Relaxed structures: Pt3Al

In Pt3Al, one Al atom in 8 was replaced by Si, Ga or Sn. All runs used one cell of 32 atoms, in which the atoms and the lattice relaxed.

Pt3Al (Pm-3m), relaxed in HSE12:
{"group": "Pm-3m", "cell": {"a": 3.874}, "sites": [["Al", "1a", 0, 0, 0], ["Pt", "3c", 0, 0.5, 0.5]]}

Si substituting for Al in Pt3Al (Pm-3m), 1 in 8, relaxed in r2SCAN:
{"group": "Pm-3m", "cell": {"a": 7.774}, "sites": [["Al", "1b", 0.5, 0.5, 0.5], ["Al", "3c", 0, 0.5, 0.5], ["Al", "3d", 0, 0, 0.5], ["Pt", "12i", 0, 0.2495, 0.2495], ["Pt", "12j", 0.2497, 0.2497, 0.5], ["Si", "1a", 0, 0, 0]]}

Si substituting for Al in Pt3Al (Pm-3m), 1 in 8, relaxed in PBEsol:
{"group": "Pm-3m", "cell": {"a": 7.743}, "sites": [["Al", "1b", 0.5, 0.5, 0.5], ["Al", "3c", 0, 0.5, 0.5], ["Al", "3d", 0, 0, 0.5], ["Pt", "12i", 0, 0.2495, 0.2495], ["Pt", "12j", 0.2497, 0.2497, 0.5], ["Si", "1a", 0, 0, 0]]}

Si substituting for Al in Pt3Al (Pm-3m), 1 in 8, relaxed in HSE06:
{"group": "Pm-3m", "cell": {"a": 7.753}, "sites": [["Al", "1b", 0.5, 0.5, 0.5], ["Al", "3c", 0, 0.5, 0.5], ["Al", "3d", 0, 0, 0.5], ["Pt", "12i", 0, 0.2495, 0.2495], ["Pt", "12j", 0.2497, 0.2497, 0.5], ["Si", "1a", 0, 0, 0]]}

Ga substituting for Al in Pt3Al (Pm-3m), 1 in 8, relaxed in r2SCAN:
{"group": "Pm-3m", "cell": {"a": 7.783}, "sites": [["Al", "1b", 0.5, 0.5, 0.5], ["Al", "3c", 0, 0.5, 0.5], ["Al", "3d", 0, 0, 0.5], ["Ga", "1a", 0, 0, 0], ["Pt", "12i", 0, 0.2513, 0.2513], ["Pt", "12j", 0.2503, 0.2503, 0.5]]}

Ga substituting for Al in Pt3Al (Pm-3m), 1 in 8, relaxed in PBEsol:
{"group": "Pm-3m", "cell": {"a": 7.752}, "sites": [["Al", "1b", 0.5, 0.5, 0.5], ["Al", "3c", 0, 0.5, 0.5], ["Al", "3d", 0, 0, 0.5], ["Ga", "1a", 0, 0, 0], ["Pt", "12i", 0, 0.2512, 0.2512], ["Pt", "12j", 0.2503, 0.2503, 0.5]]}

Ga substituting for Al in Pt3Al (Pm-3m), 1 in 8, relaxed in HSE06:
{"group": "Pm-3m", "cell": {"a": 7.763}, "sites": [["Al", "1b", 0.5, 0.5, 0.5], ["Al", "3c", 0, 0.5, 0.5], ["Al", "3d", 0, 0, 0.5], ["Ga", "1a", 0, 0, 0], ["Pt", "12i", 0, 0.2513, 0.2513], ["Pt", "12j", 0.2503, 0.2503, 0.5]]}

Sn substituting for Al in Pt3Al (Pm-3m), 1 in 8, relaxed in r2SCAN:
{"group": "Pm-3m", "cell": {"a": 7.813}, "sites": [["Al", "1b", 0.5, 0.5, 0.5], ["Al", "3c", 0, 0.5, 0.5], ["Al", "3d", 0, 0, 0.5], ["Pt", "12i", 0, 0.2547, 0.2547], ["Pt", "12j", 0.2514, 0.2514, 0.5], ["Sn", "1a", 0, 0, 0]]}

Sn substituting for Al in Pt3Al (Pm-3m), 1 in 8, relaxed in PBEsol:
{"group": "Pm-3m", "cell": {"a": 7.782}, "sites": [["Al", "1b", 0.5, 0.5, 0.5], ["Al", "3c", 0, 0.5, 0.5], ["Al", "3d", 0, 0, 0.5], ["Pt", "12i", 0, 0.2545, 0.2545], ["Pt", "12j", 0.2513, 0.2513, 0.5], ["Sn", "1a", 0, 0, 0]]}

Sn substituting for Al in Pt3Al (Pm-3m), 1 in 8, relaxed in HSE06:
{"group": "Pm-3m", "cell": {"a": 7.793}, "sites": [["Al", "1b", 0.5, 0.5, 0.5], ["Al", "3c", 0, 0.5, 0.5], ["Al", "3d", 0, 0, 0.5], ["Pt", "12i", 0, 0.2545, 0.2545], ["Pt", "12j", 0.2514, 0.2514, 0.5], ["Sn", "1a", 0, 0, 0]]}

Sn substituting for Al in Pt3Al (Pm-3m), 1 in 8, relaxed in HSE12:
{"group": "Pm-3m", "cell": {"a": 7.782}, "sites": [["Al", "1b", 0.5, 0.5, 0.5], ["Al", "3c", 0, 0.5, 0.5], ["Al", "3d", 0, 0, 0.5], ["Pt", "12i", 0, 0.2545, 0.2545], ["Pt", "12j", 0.2515, 0.2515, 0.5], ["Sn", "1a", 0, 0, 0]]}
